Relaxed structures: Lu2Pt8GaSb

Hydrostatic pressure was applied to Lu2Pt8GaSb. The atoms and the lattice relaxed at each pressure.

Lu2Pt8GaSb (R3m), at 5 GPa, relaxed in PBEsol (VASP):
{"group": "R3m", "cell": {"a": 5.244, "c": 25.879}, "sites": [["Ga", "3a", 0, 0, 0.1393], ["Lu", "3a", 0, 0, 0.0066], ["Lu", "3a", 0, 0, 0.493], ["Pt", "3a", 0, 0, 0.3128], ["Pt", "3a", 0, 0, 0.8113], ["Pt", "9b", 0.0005, 0.5003, 0.5616], ["Pt", "9b", 0.167, 0.3341, 0.396], ["Sb", "3a", 0, 0, 0.6142]]}

Lu2Pt8GaSb (R3m), at 10 GPa, relaxed in PBEsol (VASP):
{"group": "R3m", "cell": {"a": 5.206, "c": 25.635}, "sites": [["Ga", "3a", 0, 0, 0.1365], ["Lu", "3a", 0, 0, 0.0058], ["Lu", "3a", 0, 0, 0.4945], ["Pt", "3a", 0, 0, 0.3127], ["Pt", "3a", 0, 0, 0.8114], ["Pt", "9b", 0.0002, 0.5001, 0.5615], ["Pt", "9b", 0.1669, 0.3338, 0.3961], ["Sb", "3a", 0, 0, 0.6163]]}

Lu2Pt8GaSb (R3m), at 20 GPa, relaxed in PBEsol (VASP):
{"group": "R3m", "cell": {"a": 5.141, "c": 25.263}, "sites": [["Ga", "3a", 0, 0, 0.8672], ["Lu", "3a", 0, 0, 0.5038], ["Lu", "3a", 0, 0, 0.9953], ["Pt", "3a", 0, 0, 0.1883], ["Pt", "3a", 0, 0, 0.6874], ["Pt", "9b", 0.0001, 0.5001, 0.4386], ["Pt", "9b", 0.0002, 0.5001, 0.937], ["Sb", "3a", 0, 0, 0.3811]]}
